Relaxed structures: NbCoGe

Films of NbCoGe with (110) faces were cut to different thicknesses. Each has the bulk's composition, and bare surfaces. Indices refer to the conventional cell of the ordered crystal (F-43m). The in-plane lattice was held at the bulk's, and all atoms relaxed.

The (110) surface of NbCoGe (F-43m), 6.0 Å film, relaxed in r2SCAN:
9
Lattice="5.6702 0 0 0 4.0094 0 0 0 16.9901" pbc="T T F"
Nb 2.801 2.005 6.53
Ge 5.635 2.005 6.474
Co 4.242 0 6.593
Nb 0.029 0 8.495
Ge 2.861 0 8.495
Co 1.522 2.005 8.495
Co 4.242 0 10.397
Nb 2.801 2.005 10.46
Ge 5.635 2.005 10.516

The (110) surface of NbCoGe (F-43m), 6.0 Å film, relaxed in PBEsol:
9
Lattice="5.6429 0 0 0 3.9901 0 0 0 16.9901" pbc="T T F"
Nb 2.796 1.995 6.539
Ge 5.608 1.995 6.482
Co 4.221 0 6.598
Nb 0.026 0 8.495
Ge 2.843 0 8.495
Co 1.506 1.995 8.495
Co 4.221 0 10.392
Nb 2.796 1.995 10.451
Ge 5.608 1.995 10.508

The (110) surface of NbCoGe (F-43m), 10.0 Å film, relaxed in r2SCAN:
15
Lattice="5.6702 0 0 0 4.0094 0 0 0 20.9803" pbc="T T F"
Nb 2.769 2.005 6.529
Ge 5.608 2.005 6.458
Co 4.231 0 6.583
Nb 0.019 0 8.461
Ge 2.856 0 8.492
Co 1.48 2.005 8.468
Co 4.27 0 10.49
Ge 0.036 2.005 10.49
Nb 2.877 2.005 10.49
Nb 0.019 0 12.519
Ge 2.856 0 12.488
Co 1.48 2.005 12.512
Co 4.231 0 14.397
Nb 2.769 2.005 14.452
Ge 5.608 2.005 14.522

The (110) surface of NbCoGe (F-43m), 10.0 Å film, relaxed in PBEsol:
15
Lattice="5.6429 0 0 0 3.9901 0 0 0 20.9803" pbc="T T F"
Nb 2.768 1.995 6.545
Ge 5.579 1.995 6.478
Co 4.21 0 6.599
Nb 0.017 0 8.472
Ge 2.839 0 8.505
Co 1.468 1.995 8.477
Co 4.25 0 10.49
Ge 0.036 1.995 10.49
Nb 2.862 1.995 10.49
Nb 0.017 0 12.508
Ge 2.839 0 12.475
Co 1.468 1.995 12.503
Co 4.21 0 14.381
Nb 2.768 1.995 14.435
Ge 5.579 1.995 14.502

The (110) surface of NbCoGe (F-43m), 14.0 Å film, relaxed in r2SCAN:
21
Lattice="5.6702 0 0 0 4.0094 0 0 0 24.9704" pbc="T T F"
Ge 5.601 2.005 6.447
Nb 2.762 2.005 6.52
Co 4.222 0 6.575
Nb 0.011 0 8.449
Ge 2.849 0 8.486
Co 1.47 2.005 8.458
Co 4.268 0 10.483
Ge 0.024 2.005 10.473
Nb 2.862 2.005 10.488
Nb 0.019 0 12.485
Ge 2.854 0 12.485
Co 1.441 2.005 12.485
Co 4.268 0 14.488
Ge 0.024 2.005 14.497
Nb 2.862 2.005 14.482
Nb 0.011 0 16.522
Ge 2.849 0 16.484
Co 1.47 2.005 16.512
Co 4.222 0 18.396
Nb 2.762 2.005 18.45
Ge 5.601 2.005 18.524

The (110) surface of NbCoGe (F-43m), 14.0 Å film, relaxed in PBEsol:
21
Lattice="5.6429 0 0 0 3.9901 0 0 0 24.9704" pbc="T T F"
Nb 2.761 1.995 6.547
Ge 5.573 1.995 6.476
Co 4.201 0 6.601
Nb 0.009 0 8.469
Ge 2.832 0 8.51
Co 1.458 1.995 8.477
Co 4.247 0 10.493
Ge 0.024 1.995 10.482
Nb 2.847 1.995 10.497
Nb 0.019 0 12.485
Ge 2.839 0 12.485
Co 1.434 1.995 12.485
Co 4.247 0 14.477
Ge 0.024 1.995 14.488
Nb 2.847 1.995 14.473
Nb 0.009 0 16.501
Ge 2.832 0 16.46
Co 1.458 1.995 16.493
Co 4.201 0 18.369
Nb 2.761 1.995 18.423
Ge 5.573 1.995 18.495

The (110) surface of NbCoGe (F-43m), 18.0 Å film, relaxed in r2SCAN:
27
Lattice="5.6702 0 0 0 4.0094 0 0 0 28.9605" pbc="T T F"
Ge 5.597 2.005 6.437
Nb 2.757 2.005 6.51
Co 4.217 0 6.565
Nb 0.007 0 8.439
Co 1.465 2.005 8.448
Ge 2.844 0 8.477
Co 4.263 0 10.473
Ge 0.019 2.005 10.463
Nb 2.858 2.005 10.479
Nb 0.015 0 12.474
Ge 2.85 0 12.478
Co 1.435 2.005 12.475
Co 4.269 0 14.48
Ge 0.015 2.005 14.48
Nb 2.85 2.005 14.48
Nb 0.015 0 16.487
Ge 2.85 0 16.482
Co 1.435 2.005 16.486
Co 4.263 0 18.487
Ge 0.019 2.005 18.498
Nb 2.858 2.005 18.482
Nb 0.007 0 20.522
Ge 2.844 0 20.483
Co 1.465 2.005 20.512
Co 4.217 0 22.395
Nb 2.757 2.005 22.45
Ge 5.597 2.005 22.523

The (110) surface of NbCoGe (F-43m), 18.0 Å film, relaxed in PBEsol:
27
Lattice="5.6429 0 0 0 3.9901 0 0 0 28.9605" pbc="T T F"
Nb 2.757 1.995 6.547
Ge 5.568 1.995 6.477
Co 4.196 0 6.602
Nb 0.004 0 8.469
Ge 2.827 0 8.511
Co 1.454 1.995 8.477
Co 4.243 0 10.494
Ge 0.019 1.995 10.482
Nb 2.843 1.995 10.498
Nb 0.015 0 12.484
Ge 2.836 0 12.488
Co 1.428 1.995 12.485
Co 4.248 0 14.48
Ge 0.015 1.995 14.48
Nb 2.836 1.995 14.48
Nb 0.015 0 16.477
Ge 2.836 0 16.472
Co 1.428 1.995 16.476
Co 4.243 0 18.467
Ge 0.019 1.995 18.479
Nb 2.843 1.995 18.462
Ge 2.827 0 20.45
Nb 0.004 0 20.491
Co 1.454 1.995 20.483
Co 4.196 0 22.359
Nb 2.757 1.995 22.413
Ge 5.568 1.995 22.484
